Relaxed structures: CsH2SbO4

Biaxial strain was applied to CsH2SbO4 in the (001) plane. Positive strain is tensile. The atoms and the rest of the lattice relaxed, so that the only stress is the imposed one.

CsH2SbO4 (P21), relaxed in revPBE (SIESTA):
{"group": "P2_1", "cell": {"a": 5.235, "b": 7.194, "c": 8.684, "beta": 104.5}, "sites": [["Cs", "2a", 0.3155, 0.2271, 0.7295], ["H", "2a", 0.0324, 0.4697, 0.9568], ["H", "2a", 0.3027, 0.7255, 0.6345], ["O", "2a", 0.0437, 0.8128, 0.6464], ["O", "2a", 0.1295, 0.9834, 0.1446], ["O", "2a", 0.2674, 0.416, 0.0868], ["O", "2a", 0.4717, 0.6722, 0.605], ["Sb", "2a", 0.1995, 0.2368, 0.235]]}

CsH2SbO4 (P21), -0.75% biaxial strain in the (001) plane, relaxed in PBE (VASP):
{"group": "P2_1", "cell": {"a": 5.124, "b": 6.97, "c": 8.518, "beta": 104.29}, "sites": [["Cs", "2a", 0.3213, 0.2285, 0.7311], ["H", "2a", 0.0381, 0.4694, 0.9559], ["H", "2a", 0.2966, 0.7251, 0.624], ["O", "2a", 0.043, 0.8183, 0.64], ["O", "2a", 0.12, 0.9826, 0.1486], ["O", "2a", 0.2712, 0.417, 0.0918], ["O", "2a", 0.4704, 0.6661, 0.5999], ["Sb", "2a", 0.2021, 0.2366, 0.2419]]}

CsH2SbO4 (P21), -0.75% biaxial strain in the (001) plane, relaxed in revPBE (SIESTA):
{"group": "P2_1", "cell": {"a": 5.193, "b": 7.139, "c": 8.732, "beta": 104.02}, "sites": [["Cs", "2a", 0.3177, 0.2281, 0.727], ["H", "2a", 0.0363, 0.4693, 0.957], ["H", "2a", 0.3024, 0.7257, 0.6354], ["O", "2a", 0.0462, 0.8157, 0.6464], ["O", "2a", 0.1232, 0.9818, 0.1451], ["O", "2a", 0.2688, 0.4171, 0.0874], ["O", "2a", 0.4738, 0.6692, 0.6075], ["Sb", "2a", 0.1978, 0.2367, 0.2345]]}

CsH2SbO4 (P21), -1.5% biaxial strain in the (001) plane, relaxed in PBE (VASP):
{"group": "P2_1", "cell": {"a": 5.085, "b": 6.917, "c": 8.576, "beta": 103.91}, "sites": [["Cs", "2a", 0.3239, 0.2292, 0.7279], ["H", "2a", 0.042, 0.468, 0.9555], ["H", "2a", 0.2967, 0.726, 0.6253], ["O", "2a", 0.045, 0.8218, 0.6406], ["O", "2a", 0.1136, 0.9806, 0.1499], ["O", "2a", 0.2718, 0.4171, 0.0915], ["O", "2a", 0.4724, 0.6643, 0.6025], ["Sb", "2a", 0.1999, 0.2366, 0.241]]}

CsH2SbO4 (P21), -1.5% biaxial strain in the (001) plane, relaxed in revPBE (SIESTA):
{"group": "P2_1", "cell": {"a": 5.154, "b": 7.085, "c": 8.775, "beta": 103.55}, "sites": [["Cs", "2a", 0.3202, 0.2288, 0.725], ["H", "2a", 0.0398, 0.4686, 0.9571], ["H", "2a", 0.3023, 0.726, 0.6361], ["O", "2a", 0.0484, 0.8186, 0.6467], ["O", "2a", 0.1179, 0.9802, 0.1455], ["O", "2a", 0.2701, 0.4179, 0.0875], ["O", "2a", 0.4759, 0.6667, 0.6098], ["Sb", "2a", 0.1962, 0.2367, 0.2338]]}

CsH2SbO4 (P21), -2.25% biaxial strain in the (001) plane, relaxed in PBE (VASP):
{"group": "P2_1", "cell": {"a": 5.046, "b": 6.865, "c": 8.632, "beta": 103.61}, "sites": [["Cs", "2a", 0.3257, 0.2298, 0.725], ["H", "2a", 0.045, 0.4669, 0.9554], ["H", "2a", 0.2958, 0.7266, 0.6262], ["O", "2a", 0.0462, 0.8245, 0.6411], ["O", "2a", 0.1088, 0.9789, 0.1504], ["O", "2a", 0.2725, 0.4177, 0.0914], ["O", "2a", 0.4735, 0.6627, 0.6046], ["Sb", "2a", 0.1988, 0.2365, 0.2401]]}

CsH2SbO4 (P21), -2.25% biaxial strain in the (001) plane, relaxed in revPBE (SIESTA):
{"group": "P2_1", "cell": {"a": 5.114, "b": 7.032, "c": 8.825, "beta": 103.19}, "sites": [["Cs", "2a", 0.322, 0.2294, 0.7225], ["H", "2a", 0.0433, 0.468, 0.9575], ["H", "2a", 0.3017, 0.7262, 0.6367], ["O", "2a", 0.05, 0.821, 0.6468], ["O", "2a", 0.1128, 0.9788, 0.1455], ["O", "2a", 0.2714, 0.4191, 0.088], ["O", "2a", 0.4775, 0.6644, 0.6118], ["Sb", "2a", 0.1949, 0.2366, 0.2332]]}

CsH2SbO4 (P21), -2.25% biaxial strain in the (001) plane, other dimensions held, relaxed in PBE (VASP):
{"group": "P2_1", "cell": {"a": 5.047, "b": 6.865, "c": 8.462, "beta": 104.45}, "sites": [["Cs", "2a", 0.3183, 0.23, 0.7323], ["H", "2a", 0.0416, 0.4691, 0.9578], ["H", "2a", 0.2874, 0.7241, 0.6184], ["O", "2a", 0.0413, 0.8224, 0.6376], ["O", "2a", 0.1203, 0.9807, 0.148], ["O", "2a", 0.2773, 0.4191, 0.0933], ["O", "2a", 0.4643, 0.6616, 0.595], ["Sb", "2a", 0.2067, 0.2366, 0.2444]]}

CsH2SbO4 (P21), -2.25% biaxial strain in the (001) plane, other dimensions held, relaxed in revPBE (SIESTA):
{"group": "P2_1", "cell": {"a": 5.114, "b": 7.032, "c": 8.677, "beta": 104.11}, "sites": [["Cs", "2a", 0.3156, 0.2294, 0.7269], ["H", "2a", 0.0419, 0.4686, 0.9586], ["H", "2a", 0.2918, 0.7254, 0.6313], ["O", "2a", 0.0429, 0.8205, 0.6445], ["O", "2a", 0.122, 0.9796, 0.1444], ["O", "2a", 0.2764, 0.419, 0.0881], ["O", "2a", 0.4665, 0.6646, 0.6047], ["Sb", "2a", 0.203, 0.2365, 0.236]]}
